Relaxed structures: CaH12O6Cl2

One point defect at a time was put into CaH12O6Cl2: H vacancy (site 2 of 2); Cl vacancy. The perfect cell has 42 atoms. Its lattice was held, and the atoms relaxed.

CaH12O6Cl2 (P321), relaxed in r2SCAN (our DFT code):
{"group": "P321", "cell": {"a": 7.842, "c": 3.902}, "sites": [["Ca", "1a", 0, 0, 0], ["Cl", "2d", "1/3", "2/3", 0.5786], ["H", "6g", 0.0993, 0.4346, 0.8997], ["H", "6g", 0.113, 0.7681, 0.4763], ["O", "3e", 0, 0.3106, 0], ["O", "3f", 0, 0.7875, 0.5]]}

CaH12O6Cl2 (P321), relaxed in BEEF-vdW (VASP):
{"group": "P321", "cell": {"a": 7.996, "c": 4.121}, "sites": [["Ca", "1a", 0, 0, 0], ["Cl", "2d", "1/3", "2/3", 0.396], ["H", "6g", 0.0977, 0.6673, 0.0951], ["H", "6g", 0.111, 0.3458, 0.5155], ["O", "3e", 0, 0.6913, 0], ["O", "3f", 0, 0.2153, 0.5]]}

CaH12O6Cl2 (P321), relaxed in AM05 (SIESTA):
{"group": "P321", "cell": {"a": 7.752, "c": 3.938}, "sites": [["Ca", "1a", 0, 0, 0], ["Cl", "2d", "1/3", "2/3", 0.5947], ["H", "6g", 0.1024, 0.441, 0.8939], ["H", "6g", 0.1171, 0.7644, 0.4777], ["O", "3e", 0, 0.313, 0], ["O", "3f", 0, 0.7851, 0.5]]}

A neutral Cl vacancy in CaH12O6Cl2 (P321), 42-atom cell, spin-polarized, relaxed in r2SCAN (our DFT code):
{"group": "P3", "cell": {"a": 7.842, "c": 7.803}, "sites": [["Ca", "1a", 0, 0, 0.4991], ["Ca", "1a", 0, 0, 0.9992], ["Cl", "1b", "1/3", "2/3", 0.2099], ["Cl", "1b", "1/3", "2/3", 0.708], ["Cl", "1c", "2/3", "1/3", 0.7979], ["H", "3d", 0.0905, 0.6556, 0.5429], ["H", "3d", 0.0979, 0.6649, 0.0513], ["H", "3d", 0.1105, 0.3497, 0.2609], ["H", "3d", 0.1152, 0.3473, 0.7581], ["H", "3d", 0.342, 0.1109, 0.7356], ["H", "3d", 0.3425, 0.1162, 0.2399], ["H", "3d", 0.4345, 0.3346, 0.9495], ["H", "3d", 0.4467, 0.3306, 0.455], ["O", "3d", 0.0013, 0.2145, 0.2518], ["O", "3d", 0.0032, 0.2137, 0.7488], ["O", "3d", 0.312, 0.308, 0.0047], ["O", "3d", 0.3198, 0.3085, 0.4984]]}

A neutral Cl vacancy in CaH12O6Cl2 (P321), 42-atom cell, spin-polarized, relaxed in PBEsol (our DFT code):
{"group": "P3", "cell": {"a": 7.756, "c": 7.802}, "sites": [["Ca", "1a", 0, 0, 0.4984], ["Ca", "1a", 0, 0, 0.9987], ["Cl", "1b", "1/3", "2/3", 0.2006], ["Cl", "1b", "1/3", "2/3", 0.701], ["Cl", "1c", "2/3", "1/3", 0.7955], ["H", "3d", 0.0918, 0.6532, 0.5453], ["H", "3d", 0.0941, 0.6597, 0.0559], ["H", "3d", 0.1108, 0.3555, 0.2595], ["H", "3d", 0.1191, 0.3529, 0.7558], ["H", "3d", 0.3406, 0.121, 0.2349], ["H", "3d", 0.3451, 0.1129, 0.7366], ["H", "3d", 0.4421, 0.3341, 0.95], ["H", "3d", 0.4532, 0.3318, 0.4588], ["O", "3d", 0.0027, 0.2148, 0.2519], ["O", "3d", 0.0047, 0.2153, 0.7494], ["O", "3d", 0.3179, 0.3065, 0.0088], ["O", "3d", 0.3216, 0.3104, 0.4967]]}

A neutral Cl vacancy in CaH12O6Cl2 (P321), 42-atom cell, spin-polarized, relaxed in BEEF-vdW (VASP):
{"group": "P3", "cell": {"a": 7.996, "c": 8.242}, "sites": [["Ca", "1a", 0, 0, 0.4988], ["Ca", "1a", 0, 0, 0.9984], ["Cl", "1b", "1/3", "2/3", 0.1947], ["Cl", "1b", "1/3", "2/3", 0.6949], ["Cl", "1c", "2/3", "1/3", 0.8078], ["H", "3d", 0.0864, 0.6551, 0.5408], ["H", "3d", 0.0942, 0.667, 0.0499], ["H", "3d", 0.1081, 0.3512, 0.2587], ["H", "3d", 0.1146, 0.3484, 0.7533], ["H", "3d", 0.3421, 0.1075, 0.7399], ["H", "3d", 0.3434, 0.1144, 0.2438], ["H", "3d", 0.4311, 0.3307, 0.9529], ["H", "3d", 0.4451, 0.3279, 0.458], ["O", "3d", 0.0014, 0.2178, 0.2536], ["O", "3d", 0.0044, 0.2168, 0.7485], ["O", "3d", 0.311, 0.3044, 0.0062], ["O", "3d", 0.3202, 0.3072, 0.4975]]}

A neutral Cl vacancy in CaH12O6Cl2 (P321), 42-atom cell, spin-polarized, relaxed in AM05 (SIESTA):
{"group": "P3", "cell": {"a": 7.752, "c": 7.877}, "sites": [["Ca", "1a", 0, 0, 0.4973], ["Ca", "1a", 0, 0, 0.9994], ["Cl", "1b", "1/3", "2/3", 0.1978], ["Cl", "1b", "1/3", "2/3", 0.6955], ["Cl", "1c", "2/3", "1/3", 0.8018], ["H", "3d", 0.0856, 0.6465, 0.5442], ["H", "3d", 0.0934, 0.6579, 0.0576], ["H", "3d", 0.1109, 0.3609, 0.2587], ["H", "3d", 0.1211, 0.3583, 0.7534], ["H", "3d", 0.3437, 0.1234, 0.2369], ["H", "3d", 0.3461, 0.1134, 0.735], ["H", "3d", 0.4447, 0.3335, 0.9503], ["H", "3d", 0.4604, 0.3301, 0.4561], ["O", "3d", 0.0032, 0.2174, 0.2532], ["O", "3d", 0.0068, 0.2176, 0.7494], ["O", "3d", 0.3203, 0.3053, 0.0126], ["O", "3d", 0.3272, 0.3084, 0.4969]]}
